Relaxed structures: Al3GaAs4

Biaxial strain was applied to Al3GaAs4 in the (111) plane. Positive strain is tensile. The atoms and the rest of the lattice relaxed, so that the only stress is the imposed one.

Al3GaAs4 (P-43m), -0.75% biaxial strain in the (111) plane, relaxed in PBEsol (VASP):
{"group": "R3m", "cell": {"a": 7.968, "c": 9.872}, "sites": [["Al", "9b", 0.0001, 0.5, 0.0006], ["As", "3a", 0, 0, 0.2494], ["As", "9b", 0.0002, 0.5001, 0.2494], ["Ga", "3a", 0, 0, 0.0005]]}

Al3GaAs4 (P-43m), -1.5% biaxial strain in the (111) plane, relaxed in PBEsol (VASP):
{"group": "R3m", "cell": {"a": 7.908, "c": 9.912}, "sites": [["Al", "9b", 0.0001, 0.5001, 0.0013], ["As", "3a", 0, 0, 0.2487], ["As", "9b", 0.0003, 0.5001, 0.2489], ["Ga", "3a", 0, 0, 0.0009]]}

Al3GaAs4 (P-43m), -2.25% biaxial strain in the (111) plane, relaxed in PBEsol (VASP):
{"group": "R3m", "cell": {"a": 7.848, "c": 9.953}, "sites": [["Al", "9b", 0.0002, 0.5001, 0.5019], ["As", "3a", 0, 0, 0.748], ["As", "9b", 0.0003, 0.5002, 0.7483], ["Ga", "3a", 0, 0, 0.5015]]}

Al3GaAs4 (P-43m), -2.25% biaxial strain in the (111) plane, other dimensions held, relaxed in PBEsol (VASP):
{"group": "R3m", "cell": {"a": 7.848, "c": 9.833}, "sites": [["Al", "9b", 0.0001, 0.5001, 0.5013], ["As", "3a", 0, 0, 0.7486], ["As", "9b", 0.0002, 0.5001, 0.7488], ["Ga", "3a", 0, 0, 0.501]]}
